Monoclinic Cd4Mg3ZnSe3Te5 from first principles

Cd4Mg3ZnSe3Te5 was built from Cd4Zn4Se3Te5 (Pm; itself made from ZnTe by substitution) by replacing 75% of the Zn by Mg in an ordered pattern.

We optimised the atoms and lattice with plane-wave r2SCAN in VASP, keeping the symmetry. We then ran the hybrid HSE06@PBE (GPAW) on the result. For comparison we relaxed it with PBEsol (VASP).

Computing times, on virtual CPUs of a shared server
Method | k-points | One run
r2SCAN (VASP) | 4×7×2 | not given
r2SCAN (GPAW) | 4×7×2 | 9.3 min on 8 CPUs
PBEsol (VASP) | 4×7×2 | not given
GLLB-SC (GPAW) | 4×7×2 | 3.5 min on 4 CPUs
HSE06@PBE (GPAW) | 2×4×1 | 3.2 min on 4 CPUs
One run is the wall time to compute the 16-atom cell from scratch, at fixed geometry with those k-points, plus any analysis of its bands, orbitals and charges, which differs between methods.

Spin-orbit coupling is left out of the properties listed below, though the crystal holds Te.

The crystal is monoclinic, Pm (No. 6), with a = 7.690 Å, b = 4.457 Å, c = 14.747 Å, β = 100.0°. Its sites are Zn 1a (0.638, 0, 0.8776); Mg 1b (0.850, 1/2, 0.1121), 1a (0.891, 0, 0.6363), 1b (0.628, 1/2, 0.3789); Se 1a (0.182, 0, 0.5694), 1a (0.695, 0, 0.0504), 1a (0.921, 0, 0.8135); Cd 1b (0.369, 1/2, 0.6253), 1a (0.121, 0, 0.3838), 1b (0.110, 1/2, 0.8681), 1a (0.391, 0, 0.1180); Te 1b (0.455, 1/2, 0.8205), 1b (0.929, 1/2, 0.3048), 1b (0.699, 1/2, 0.5678), 1a (0.440, 0, 0.3133), 1b (0.180, 1/2, 0.0602).

Band gap (eV): r2SCAN gives 1.43, HSE06@PBE gives 1.65, PBEsol gives 0.88
Formation energy (eV/atom): r2SCAN gives −0.828, PBEsol gives −0.623
Volume per atom (Å³): r2SCAN gives 31.12, PBEsol gives 30.53
Harmonic-mean electron mass (m_e): r2SCAN gives 0.143, PBEsol gives 0.103

In r2SCAN the gap is direct; the valence edge is mainly Te p.

At 0 K, the machine-learned potential PET-OMat-S finds no imaginary vibration in a supercell of 64 atoms. Its r2SCAN energy of mixing from Cd4Zn4Se3Te5 and Cd4Mg4Se3Te5 in the Pm structure is +8 meV/atom.